Relaxed structures from a DFT study of interstitial B in AlSb (F-43m)

They can include metastable forms and reference structures, such as a clean host or a free molecule. Learned potentials proposed many of the starting structures, and made any amorphous part.

A periodic cell (Al27BSb27, net moment 1 μB), relaxed in HSE06:
55
Lattice="9.2372 0 -9.2372 0 9.2372 -9.2372 9.2372 9.2372 0" pbc="T T T"
Sb 13.901 13.838 -16.983
Sb 16.96 16.902 -16.952
Sb 10.772 10.779 -16.932
Al 12.329 9.258 -15.387
Al 15.414 12.334 -15.391
Al 12.36 15.233 -15.312
Sb 10.797 7.71 -13.855
Sb 7.684 10.747 -13.855
Sb 13.855 10.819 -13.859
Sb 17.036 13.821 -13.894
Sb 13.851 17.032 -13.857
Sb 10.666 13.823 -13.824
B 13.863 14.532 -13.83
Al 15.371 15.249 -12.386
Al 3.033 9.233 -12.261
Al 9.225 9.209 -12.307
Al 15.381 9.259 -12.328
Al 12.301 12.344 -12.333
Sb 10.79 4.628 -10.768
Sb 7.653 7.643 -10.831
Sb 13.855 7.712 -10.787
Sb 4.621 10.756 -10.768
Sb 10.774 10.753 -10.778
Sb 16.936 10.781 -10.784
Sb 7.681 13.825 -10.775
Sb 10.747 16.903 -10.762
Sb 13.809 13.843 -10.734
Al 3.069 6.163 -9.203
Al 9.241 6.178 -9.234
Al 6.179 9.208 -9.25
Al 12.296 9.206 -9.222
Al 18.471 9.24 -9.239
Al 3.078 12.301 -9.244
Al 9.24 12.286 -9.239
Al 15.393 12.303 -9.234
Sb 7.683 4.629 -7.71
Sb 4.618 7.71 -7.69
Sb 7.712 10.749 -7.699
Sb 13.854 10.758 -7.707
Sb 10.794 13.825 -7.698
Sb 10.832 7.638 -7.636
Al 3.096 3.056 -6.15
Al 9.186 3.052 -6.179
Al 0.06 6.157 -6.172
Al 6.149 6.155 -6.157
Al 9.257 9.205 -6.167
Al 15.438 9.23 -6.215
Sb 4.62 4.61 -4.619
Sb 7.677 7.712 -4.622
Sb 10.79 10.751 -4.619
Al 0.047 3.056 -3.064
Al 6.143 3.055 -3.087
Al 3.088 6.155 -3.081
Al 9.174 6.157 -3.067
Al 6.164 6.162 -0.037

A periodic cell (Al27BSb27, charge -1), relaxed in HSE06:
55
Lattice="9.2372 0 -9.2372 0 9.2372 -9.2372 9.2372 9.2372 0" pbc="T T T"
Sb 13.675 13.963 -17.076
Sb 16.824 16.844 -16.873
Sb 10.277 10.663 -16.716
Al 9.2 6.13 -15.265
Sb 10.895 7.786 -14.076
Sb 16.72 13.668 -14.119
Sb 13.767 10.788 -13.905
Sb 10.677 13.838 -13.8
Sb 13.786 16.956 -13.752
Sb 7.574 10.714 -13.718
Al 12.16 6.19 -12.384
Al 9.322 9.102 -12.426
Al 15.293 9.249 -12.385
Al 18.321 12.347 -12.406
Al 15.389 15.26 -12.431
Al 12.288 12.304 -12.322
Al 6.18 12.4 -12.239
Al 3.155 9.388 -12.081
Sb 7.811 7.498 -10.931
Sb 10.727 4.541 -10.81
Sb 13.782 7.684 -10.847
Sb 10.759 10.728 -10.825
Sb 16.815 10.785 -10.821
Sb 13.798 13.876 -10.781
Sb 7.757 13.892 -10.709
Sb 10.756 17.025 -10.692
Sb 4.923 10.854 -10.495
Al 15.337 6.184 -9.3
Al 6.458 9.04 -9.312
Al 12.301 9.222 -9.251
Al 9.245 6.066 -9.222
Al 3.074 6.206 -9.2
Al 18.236 9.176 -9.241
Al 9.337 12.304 -9.229
Al 15.313 12.314 -9.234
Al 11.775 2.979 -8.956
B 4.467 11.636 -8.353
Sb 4.677 7.802 -7.784
Sb 7.576 4.657 -7.676
Sb 10.775 7.659 -7.703
Sb 7.897 10.652 -7.747
Sb 13.805 10.765 -7.672
Sb 10.782 13.9 -7.65
Al 3.61 10.154 -7.061
Al 5.907 12.003 -6.64
Al 3.075 3.101 -6.117
Al 12.215 6.144 -6.072
Al 6.085 6.245 -6.126
Al 9.353 9.216 -6.085
Al 15.319 9.211 -6.119
Al 8.961 3.128 -5.997
Sb 4.601 4.656 -4.567
Sb 7.697 7.734 -4.602
Sb 10.823 10.801 -4.511
Al 9.239 6.234 -3.018

A periodic cell (Al27BSb27, net moment 1 μB), relaxed in HSE06:
55
Lattice="9.2372 0 -9.2372 0 9.2372 -9.2372 9.2372 9.2372 0" pbc="T T T"
Sb 13.764 13.909 -17.019
Sb 16.827 16.858 -16.873
Sb 10.393 10.709 -16.813
Al 9.226 6.166 -15.286
Al 12.213 15.381 -15.3
Sb 10.884 7.84 -14.086
Sb 16.791 13.744 -14.03
Sb 13.774 10.775 -13.836
Sb 10.686 13.819 -13.812
Sb 13.795 16.947 -13.765
Sb 7.576 10.731 -13.746
Al 12.172 6.24 -12.427
Al 9.3 9.128 -12.427
Al 15.327 9.222 -12.351
Al 18.345 12.313 -12.374
Al 15.366 15.282 -12.38
Al 12.258 12.299 -12.288
Al 3.086 9.319 -12.131
Sb 10.709 4.622 -10.859
Sb 7.773 7.556 -10.915
Sb 13.774 7.686 -10.834
Sb 10.726 10.724 -10.799
Sb 16.832 10.777 -10.799
Sb 13.791 13.856 -10.767
Sb 7.733 13.872 -10.726
Sb 10.733 16.974 -10.701
Sb 4.813 10.842 -10.534
Al 6.373 9.053 -9.284
Al 9.211 6.097 -9.226
Al 3.048 6.171 -9.201
Al 12.289 9.222 -9.247
Al 18.269 9.168 -9.241
Al 9.285 12.299 -9.215
Al 15.314 12.303 -9.227
Al 11.845 3.069 -9.078
B 4.504 11.576 -8.302
Sb 4.655 7.741 -7.768
Sb 7.592 4.638 -7.686
Sb 10.767 7.652 -7.703
Sb 7.808 10.673 -7.72
Sb 13.796 10.761 -7.677
Sb 10.754 13.879 -7.65
Al 3.647 10.071 -6.969
Al 6 12.094 -6.388
Al 3.06 3.088 -6.13
Al 6.097 6.205 -6.13
Al 9.312 9.202 -6.093
Al 15.316 9.22 -6.127
Al 9.008 3.109 -6.039
Sb 4.573 4.652 -4.586
Sb 7.687 7.707 -4.605
Sb 10.799 10.789 -4.536
Al 6.143 3.166 -3.02
Al 9.226 6.196 -3.041
Al 6.114 6.189 -0.078

A periodic cell (Al27BSb27, charge +3), relaxed in HSE06:
55
Lattice="9.2372 0 -9.2372 0 9.2372 -9.2372 9.2372 9.2372 0" pbc="T T T"
Al 15.314 15.306 -18.29
Sb 10.584 10.601 -17.11
Sb 17.077 17.054 -16.987
Sb 13.738 13.763 -16.832
Sb 13.767 10.835 -13.917
Sb 10.753 13.828 -13.862
Sb 10.797 7.718 -13.828
Sb 7.714 10.781 -13.826
Sb 16.934 13.865 -13.837
Sb 13.858 16.939 -13.838
Al 15.401 9.352 -12.398
Al 6.168 6.175 -12.303
Al 9.245 9.238 -12.292
Al 12.297 12.344 -12.27
Sb 10.803 4.655 -10.775
Sb 7.705 7.708 -10.781
Sb 13.958 7.682 -10.756
Sb 4.647 10.799 -10.757
Sb 10.791 10.772 -10.765
Sb 13.868 13.869 -10.775
Sb 7.663 13.906 -10.702
Sb 17.109 10.698 -10.63
Sb 10.707 17.104 -10.613
Al 9.247 6.185 -9.259
Al 6.181 9.24 -9.251
Al 6.16 3.076 -9.196
Al 3.086 6.146 -9.186
Al 12.355 9.271 -9.215
Al 9.288 12.318 -9.203
Sb 7.723 4.642 -7.72
Sb 4.638 7.725 -7.708
Sb 10.803 7.701 -7.728
Sb 7.695 10.791 -7.715
Sb 13.869 10.793 -7.681
Sb 10.807 13.844 -7.674
Al 9.185 3.024 -6.215
Al 6.138 6.13 -6.191
Al 3.014 9.202 -6.228
Al 9.277 9.267 -6.208
Al 6.151 0.049 -6.14
Al 3.094 3.07 -6.141
Al 0.072 6.131 -6.132
Al 12.277 6.199 -6.112
Al 6.198 12.315 -6.141
Sb 7.684 7.731 -4.659
Sb 4.636 4.617 -4.636
Sb 10.783 10.775 -4.634
Al 3.09 0.065 -3.077
Al 0.071 3.084 -3.087
Al 6.15 3.099 -3.097
Al 3.123 6.142 -3.111
Al 9.27 6.204 -3.089
Al 7.719 7.758 -1.382
Al 2.999 3.011 -0.04
B 9.234 9.206 -0.029

A periodic cell (Al27BSb27, charge +2, net moment 1 μB), relaxed in DD-RSH-CAM:
55
Lattice="9.2372 0 -9.2372 0 9.2372 -9.2372 9.2372 9.2372 0" pbc="T T T"
Al 15.351 15.343 -18.37
Sb 10.598 10.625 -17.106
Sb 17.084 17.074 -16.991
Sb 13.777 13.798 -16.881
Sb 13.799 10.82 -13.895
Sb 10.786 13.824 -13.888
Sb 10.794 7.719 -13.835
Sb 7.713 10.788 -13.832
Sb 16.934 13.862 -13.845
Sb 13.857 16.938 -13.844
Al 15.383 9.317 -12.355
Al 6.166 6.172 -12.306
Al 9.244 9.241 -12.298
Al 12.31 12.336 -12.292
Al 9.292 15.395 -12.322
Sb 10.789 4.644 -10.775
Sb 7.703 7.709 -10.777
Sb 13.879 7.706 -10.76
Sb 4.638 10.79 -10.764
Sb 10.785 10.783 -10.773
Sb 13.862 13.868 -10.775
Sb 7.705 13.868 -10.745
Sb 17.101 10.703 -10.617
Sb 10.703 17.093 -10.616
Al 6.167 3.077 -9.191
Al 3.084 6.161 -9.186
Al 9.238 6.174 -9.248
Al 6.174 9.24 -9.241
Al 12.315 9.261 -9.214
Al 9.268 12.305 -9.205
B 9.244 18.454 -9.239
Sb 7.71 4.644 -7.698
Sb 4.636 7.722 -7.69
Sb 10.781 7.697 -7.708
Sb 7.692 10.785 -7.696
Sb 13.855 10.787 -7.687
Sb 10.797 13.845 -7.681
Al 9.205 3.033 -6.213
Al 6.15 6.152 -6.159
Al 3.023 9.227 -6.217
Al 9.261 9.256 -6.183
Al 6.159 0.047 -6.147
Al 3.097 3.082 -6.144
Al 0.059 6.147 -6.143
Al 12.301 6.181 -6.139
Al 6.176 12.321 -6.149
Sb 4.633 4.622 -4.622
Sb 7.71 7.715 -4.624
Sb 10.786 10.781 -4.635
Al 3.078 0.052 -3.071
Al 0.057 3.074 -3.079
Al 6.151 3.091 -3.086
Al 3.101 6.146 -3.097
Al 7.74 7.765 -1.414
Al 3.013 3.021 -0.032

A periodic cell (Al27BSb27, charge +1), relaxed in DD-RSH-CAM:
55
Lattice="9.2372 0 -9.2372 0 9.2372 -9.2372 9.2372 9.2372 0" pbc="T T T"
Al 15.381 15.371 -18.397
Sb 10.604 10.638 -17.108
Sb 17.086 17.088 -17.01
Sb 13.791 13.811 -16.901
Al 12.264 9.252 -15.443
Al 15.398 12.33 -15.385
Sb 13.835 10.804 -13.873
Sb 10.812 13.81 -13.915
Sb 10.794 7.721 -13.841
Sb 7.709 10.792 -13.84
Sb 16.935 13.867 -13.847
Sb 13.859 16.94 -13.848
Al 6.165 6.171 -12.304
Al 12.323 6.162 -12.31
Al 9.241 9.245 -12.303
Al 15.39 9.282 -12.319
Al 12.325 12.328 -12.309
Al 9.311 15.369 -12.33
Sb 10.778 4.638 -10.771
Sb 7.7 7.714 -10.769
Sb 4.63 10.791 -10.764
Sb 10.783 10.791 -10.777
Sb 7.712 13.847 -10.76
Sb 13.86 13.866 -10.77
Sb 13.846 7.708 -10.744
Sb 17.1 10.688 -10.61
Sb 10.696 17.089 -10.62
Al 6.173 3.064 -9.198
Al 3.078 6.175 -9.193
Al 9.231 6.168 -9.237
B 0.013 9.225 -9.219
Al 6.165 9.245 -9.229
Al 12.294 9.253 -9.218
Al 9.255 12.303 -9.215
Sb 7.697 4.636 -7.691
Sb 4.628 7.722 -7.677
Sb 10.772 7.699 -7.699
Sb 7.692 10.79 -7.688
Sb 13.843 10.786 -7.687
Sb 10.787 13.853 -7.685
Al 6.171 0.042 -6.159
Al 9.22 3.031 -6.219
Al 0.04 6.174 -6.155
Al 12.317 6.171 -6.156
Al 9.254 9.254 -6.177
Al 3.095 3.096 -6.138
Al 6.159 6.162 -6.148
Sb 4.629 4.636 -4.604
Sb 7.728 7.708 -4.627
Sb 10.784 10.786 -4.626
Al 3.073 0.041 -3.062
Al 0.037 3.068 -3.06
Al 6.154 3.085 -3.079
Al 7.754 7.722 -1.484
Al 3.015 3.031 -0.015

A periodic cell (Al27BSb27, net moment 1 μB), relaxed in DD-RSH-CAM:
55
Lattice="9.2372 0 -9.2372 0 9.2372 -9.2372 9.2372 9.2372 0" pbc="T T T"
Sb 13.902 13.839 -16.983
Sb 16.96 16.902 -16.952
Sb 10.772 10.779 -16.932
Al 12.329 9.258 -15.387
Al 12.361 15.234 -15.311
Sb 10.797 7.711 -13.854
Sb 7.684 10.747 -13.855
Sb 13.855 10.821 -13.859
Sb 17.036 13.822 -13.895
Sb 13.851 17.032 -13.857
Sb 10.666 13.823 -13.824
B 13.863 14.528 -13.83
Al 15.37 15.25 -12.387
Al 3.034 9.233 -12.262
Al 9.224 9.209 -12.307
Al 15.381 9.26 -12.328
Al 12.299 12.342 -12.332
Sb 10.789 4.63 -10.766
Sb 7.651 7.642 -10.832
Sb 13.855 7.713 -10.787
Sb 4.621 10.756 -10.767
Sb 10.774 10.752 -10.777
Sb 16.936 10.781 -10.784
Sb 7.68 13.824 -10.775
Sb 10.747 16.904 -10.763
Sb 13.808 13.844 -10.734
Al 6.18 9.207 -9.25
Al 3.069 6.164 -9.203
Al 9.242 6.181 -9.234
Al 12.295 9.206 -9.221
Al 18.471 9.24 -9.239
Al 3.077 12.302 -9.244
Al 9.24 12.287 -9.239
Al 15.393 12.304 -9.235
Sb 7.684 4.63 -7.712
Sb 4.619 7.711 -7.69
Sb 7.713 10.748 -7.7
Sb 13.854 10.758 -7.708
Sb 10.794 13.824 -7.698
Sb 10.834 7.637 -7.635
Al 3.096 3.055 -6.15
Al 9.186 3.052 -6.18
Al 0.061 6.157 -6.172
Al 6.149 6.154 -6.158
Al 9.258 9.204 -6.167
Al 15.437 9.23 -6.214
Al 6.178 12.332 -6.155
Sb 4.62 4.611 -4.619
Sb 7.677 7.712 -4.623
Sb 10.789 10.752 -4.619
Al 0.047 3.056 -3.063
Al 6.143 3.054 -3.087
Al 3.088 6.154 -3.081
Al 9.173 6.158 -3.067
Al 6.164 6.163 -0.037

A periodic cell (Al27BSb27, charge -1), relaxed in DD-RSH-CAM:
55
Lattice="9.2372 0 -9.2372 0 9.2372 -9.2372 9.2372 9.2372 0" pbc="T T T"
Sb 13.672 13.962 -17.078
Sb 16.826 16.841 -16.87
Sb 10.27 10.656 -16.709
Al 9.203 6.133 -15.259
Sb 10.909 7.799 -14.091
Sb 16.717 13.666 -14.125
Sb 13.763 10.785 -13.903
Sb 10.677 13.838 -13.8
Sb 13.785 16.958 -13.75
Sb 7.574 10.711 -13.716
Al 12.156 6.194 -12.388
Al 9.327 9.099 -12.431
Al 15.294 9.248 -12.385
Al 18.321 12.351 -12.407
Al 15.389 15.258 -12.434
Al 12.287 12.305 -12.32
Al 6.18 12.402 -12.241
Al 3.159 9.391 -12.078
Sb 7.814 7.495 -10.935
Sb 10.732 4.54 -10.811
Sb 13.78 7.683 -10.849
Sb 10.757 10.726 -10.827
Sb 16.816 10.786 -10.823
Sb 13.798 13.877 -10.781
Sb 7.758 13.892 -10.708
Sb 10.758 17.027 -10.692
Sb 4.924 10.858 -10.495
Al 15.336 6.185 -9.3
Al 6.46 9.039 -9.314
Al 12.301 9.222 -9.251
Al 9.247 6.065 -9.223
Al 3.072 6.206 -9.2
Al 18.234 9.174 -9.242
Al 9.339 12.304 -9.228
Al 15.313 12.313 -9.234
Al 11.773 2.973 -8.955
B 4.466 11.632 -8.35
Sb 4.676 7.803 -7.783
Sb 7.575 4.659 -7.676
Sb 10.776 7.658 -7.703
Sb 7.898 10.652 -7.747
Sb 13.805 10.765 -7.672
Sb 10.781 13.902 -7.647
Al 3.606 10.152 -7.058
Al 5.906 12.002 -6.638
Al 3.075 3.1 -6.116
Al 12.217 6.144 -6.072
Al 6.084 6.246 -6.125
Al 9.356 9.216 -6.084
Al 15.319 9.21 -6.119
Al 8.957 3.129 -5.994
Sb 4.598 4.658 -4.566
Sb 7.698 7.734 -4.603
Sb 10.824 10.803 -4.508
Al 9.24 6.234 -3.017

A periodic cell (Al27BSb27, net moment 1 μB), relaxed in DD-RSH-CAM:
55
Lattice="9.2372 0 -9.2372 0 9.2372 -9.2372 9.2372 9.2372 0" pbc="T T T"
Sb 13.762 13.909 -17.02
Sb 16.829 16.856 -16.87
Sb 10.388 10.703 -16.808
Al 9.23 6.17 -15.281
Al 12.216 15.381 -15.301
Sb 10.898 7.854 -14.102
Sb 16.789 13.744 -14.034
Sb 13.771 10.772 -13.832
Sb 10.687 13.819 -13.813
Sb 13.794 16.949 -13.764
Sb 7.575 10.729 -13.744
Al 12.167 6.244 -12.432
Al 9.305 9.125 -12.433
Al 15.328 9.22 -12.351
Al 18.345 12.315 -12.375
Al 15.365 15.281 -12.383
Al 12.257 12.3 -12.287
Al 3.09 9.323 -12.128
Sb 10.712 4.623 -10.86
Sb 7.776 7.554 -10.919
Sb 13.772 7.684 -10.836
Sb 10.724 10.723 -10.8
Sb 16.833 10.778 -10.8
Sb 13.791 13.858 -10.767
Sb 7.734 13.872 -10.725
Sb 10.734 16.975 -10.703
Sb 4.814 10.845 -10.534
Al 6.374 9.051 -9.287
Al 9.212 6.096 -9.226
Al 3.046 6.171 -9.201
Al 12.289 9.222 -9.247
Al 18.267 9.165 -9.242
Al 9.286 12.299 -9.214
Al 15.314 12.302 -9.227
Al 11.844 3.065 -9.076
B 4.502 11.571 -8.298
Sb 4.654 7.741 -7.767
Sb 7.591 4.639 -7.686
Sb 10.768 7.653 -7.704
Sb 7.807 10.672 -7.72
Sb 13.796 10.76 -7.677
Sb 10.753 13.881 -7.648
Al 3.643 10.068 -6.964
Al 5.997 12.093 -6.387
Al 3.06 3.088 -6.13
Al 6.096 6.205 -6.129
Al 9.314 9.202 -6.092
Al 15.315 9.219 -6.126
Al 9.005 3.109 -6.036
Sb 4.57 4.654 -4.585
Sb 7.689 7.707 -4.606
Sb 10.8 10.79 -4.534
Al 6.142 3.166 -3.022
Al 9.227 6.195 -3.04
Al 6.113 6.189 -0.078

A periodic cell (Al27BSb27, charge +3), relaxed in DD-RSH-CAM:
55
Lattice="9.2372 0 -9.2372 0 9.2372 -9.2372 9.2372 9.2372 0" pbc="T T T"
Al 15.311 15.304 -18.283
Sb 10.586 10.602 -17.112
Sb 17.076 17.052 -16.988
Sb 13.731 13.76 -16.827
Sb 13.766 10.836 -13.919
Sb 10.752 13.828 -13.861
Sb 10.797 7.718 -13.828
Sb 7.713 10.78 -13.828
Sb 16.935 13.866 -13.837
Sb 13.86 16.939 -13.84
Al 15.403 9.353 -12.398
Al 6.167 6.175 -12.303
Al 9.246 9.24 -12.293
Al 12.296 12.344 -12.271
Sb 10.804 4.658 -10.775
Sb 7.705 7.708 -10.782
Sb 13.961 7.68 -10.753
Sb 4.648 10.8 -10.756
Sb 10.793 10.771 -10.764
Sb 13.868 13.868 -10.775
Sb 7.657 13.904 -10.696
Sb 17.109 10.699 -10.63
Sb 10.71 17.105 -10.613
Al 9.246 6.185 -9.258
Al 6.18 9.24 -9.25
Al 6.16 3.074 -9.198
Al 3.086 6.147 -9.188
Al 12.359 9.271 -9.218
Al 9.287 12.319 -9.207
Sb 7.723 4.638 -7.721
Sb 4.638 7.724 -7.707
Sb 10.807 7.701 -7.732
Sb 7.694 10.792 -7.717
Sb 13.868 10.792 -7.68
Sb 10.807 13.844 -7.674
Al 9.189 3.023 -6.215
Al 6.139 6.129 -6.192
Al 3.012 9.205 -6.228
Al 9.277 9.265 -6.211
Al 6.152 0.045 -6.142
Al 3.093 3.07 -6.14
Al 0.07 6.134 -6.134
Al 12.275 6.199 -6.109
Al 6.198 12.316 -6.14
Sb 7.684 7.732 -4.664
Sb 4.636 4.617 -4.635
Sb 10.781 10.773 -4.633
Al 3.091 0.064 -3.075
Al 0.069 3.084 -3.084
Al 6.153 3.1 -3.095
Al 3.126 6.146 -3.109
Al 9.267 6.206 -3.085
Al 7.718 7.757 -1.381
Al 2.998 3.013 -0.04
B 9.237 9.206 -0.03

A periodic cell (Al27BSb27, net moment 1 μB), relaxed in HSE06:
55
Lattice="9.2372 0 -9.2372 0 9.2372 -9.2372 9.2372 9.2372 0" pbc="T T T"
Sb 10.675 10.742 -16.896
Sb 13.861 13.953 -16.934
Sb 16.922 16.91 -16.934
Al 12.298 9.255 -15.4
Al 12.274 15.388 -15.339
Sb 10.762 7.67 -13.854
Sb 7.681 10.746 -13.856
Sb 16.879 13.796 -13.917
Sb 13.81 10.759 -13.807
Sb 10.751 13.823 -13.838
Sb 13.857 16.916 -13.846
Al 9.233 3.099 -12.319
Al 12.295 6.129 -12.304
Al 9.234 9.207 -12.315
Al 12.311 12.321 -12.28
Al 15.416 15.364 -12.332
Al 12.318 18.461 -12.319
Sb 7.7 7.674 -10.776
Sb 13.853 7.677 -10.786
Sb 10.794 10.746 -10.778
Sb 4.665 10.764 -10.82
Sb 16.922 10.787 -10.786
Sb 7.728 13.824 -10.791
Sb 13.856 13.87 -10.766
Sb 10.775 16.939 -10.77
Sb 10.822 4.564 -10.723
Al 18.428 9.214 -9.253
Al 9.249 6.13 -9.246
Al 3.094 6.18 -9.225
Al 12.331 9.213 -9.229
Al 6.174 9.264 -9.22
Al 3.103 12.17 -9.168
Al 9.301 12.315 -9.249
Al 15.386 12.313 -9.235
Sb 7.678 4.631 -7.699
Sb 4.619 7.74 -7.694
Sb 10.791 7.668 -7.698
Sb 7.808 10.744 -7.729
Sb 13.855 10.769 -7.698
B 4.611 11.453 -7.724
Sb 10.797 13.87 -7.694
Al 3.088 3.076 -6.159
Al 6.145 6.178 -6.166
Al 15.379 9.214 -6.166
Al 6.114 12.154 -6.242
Al 9.177 3.078 -6.145
Al 9.289 9.21 -6.137
Al 9.217 15.363 -6.15
Sb 4.619 4.631 -4.626
Sb 7.702 7.7 -4.621
Sb 10.791 10.787 -4.606
Al 6.168 3.084 -3.113
Al 9.24 6.161 -3.077
Al 6.16 9.222 -3.072
Al 6.204 6.154 -0.055

A periodic cell (Al27BSb27, net moment 1 μB), relaxed in DD-RSH-CAM:
55
Lattice="9.2372 0 -9.2372 0 9.2372 -9.2372 9.2372 9.2372 0" pbc="T T T"
Sb 10.676 10.743 -16.896
Sb 13.861 13.953 -16.934
Sb 16.922 16.91 -16.934
Al 12.296 9.253 -15.398
Al 12.275 15.388 -15.34
Sb 10.761 7.669 -13.854
Sb 7.681 10.745 -13.856
Sb 16.877 13.795 -13.919
Sb 13.809 10.759 -13.808
Sb 10.752 13.823 -13.839
Sb 13.857 16.916 -13.846
Al 9.233 3.102 -12.32
Al 12.294 6.128 -12.303
Al 9.234 9.207 -12.315
Al 12.31 12.322 -12.279
Al 9.24 15.398 -12.314
Al 15.417 15.364 -12.332
Al 12.318 18.462 -12.319
Sb 7.701 7.673 -10.777
Sb 13.853 7.677 -10.786
Sb 10.794 10.745 -10.778
Sb 4.666 10.765 -10.819
Sb 16.923 10.788 -10.787
Sb 7.728 13.824 -10.791
Sb 13.857 13.871 -10.766
Sb 10.775 16.939 -10.77
Sb 10.823 4.563 -10.721
Al 18.428 9.214 -9.253
Al 9.25 6.13 -9.246
Al 3.094 6.181 -9.225
Al 12.332 9.213 -9.229
Al 6.175 9.263 -9.222
Al 3.104 12.171 -9.167
Al 9.302 12.316 -9.249
Al 15.386 12.312 -9.235
Sb 7.678 4.632 -7.7
Sb 4.619 7.742 -7.694
Sb 10.79 7.668 -7.698
Sb 7.808 10.744 -7.73
Sb 13.855 10.769 -7.698
B 4.611 11.449 -7.724
Sb 10.798 13.87 -7.693
Al 3.088 3.075 -6.158
Al 6.145 6.179 -6.166
Al 15.378 9.213 -6.166
Al 6.114 12.155 -6.242
Al 9.176 3.078 -6.144
Al 9.289 9.21 -6.136
Al 9.216 15.362 -6.149
Sb 4.618 4.632 -4.626
Sb 7.703 7.7 -4.621
Sb 10.791 10.788 -4.605
Al 6.168 3.084 -3.114
Al 6.16 9.223 -3.073
Al 6.203 6.154 -0.055

A periodic cell (Al27BSb27, atomic moments summing to 0.5 μB), relaxed in r2SCAN+rVV10:
55
Lattice="9.2372 0 -9.2372 0 9.2372 -9.2372 9.2372 9.2372 0" pbc="T T T"
Sb 10.672 10.746 -16.894
Sb 13.854 13.958 -16.938
Sb 16.923 16.907 -16.935
Al 12.298 9.255 -15.399
Al 15.379 18.45 -15.402
Al 12.27 15.39 -15.342
Sb 10.766 7.668 -13.852
Sb 7.68 10.746 -13.854
Sb 16.875 13.786 -13.923
Sb 13.811 10.756 -13.806
Sb 10.75 13.823 -13.838
Sb 13.856 16.912 -13.845
Al 9.234 3.1 -12.319
Al 12.296 6.129 -12.301
Al 9.235 9.206 -12.314
Al 12.311 12.32 -12.28
Al 15.419 15.362 -12.332
Al 12.317 18.463 -12.318
Sb 7.702 7.671 -10.773
Sb 13.853 7.678 -10.787
Sb 10.795 10.742 -10.779
Sb 4.668 10.769 -10.823
Sb 16.923 10.787 -10.786
Sb 7.727 13.825 -10.79
Sb 13.856 13.87 -10.767
Sb 10.777 16.937 -10.769
Sb 10.822 4.565 -10.722
Al 18.429 9.214 -9.254
Al 9.251 6.13 -9.244
Al 3.095 6.179 -9.223
Al 12.335 9.214 -9.229
Al 6.175 9.265 -9.22
Al 3.105 12.173 -9.165
Al 9.303 12.314 -9.25
Al 15.386 12.314 -9.235
Sb 7.676 4.632 -7.699
Sb 4.62 7.74 -7.693
Sb 10.792 7.67 -7.701
Sb 7.812 10.739 -7.73
Sb 13.856 10.77 -7.696
B 4.612 11.451 -7.726
Sb 10.795 13.871 -7.692
Al 3.088 3.078 -6.158
Al 6.146 6.179 -6.166
Al 6.11 12.152 -6.248
Al 9.174 3.082 -6.143
Al 9.291 9.208 -6.137
Al 9.216 15.363 -6.145
Sb 4.617 4.635 -4.627
Sb 7.701 7.7 -4.621
Sb 10.792 10.789 -4.606
Al 6.168 3.089 -3.115
Al 9.239 6.162 -3.077
Al 6.16 9.223 -3.071
Al 6.2 6.154 -0.057
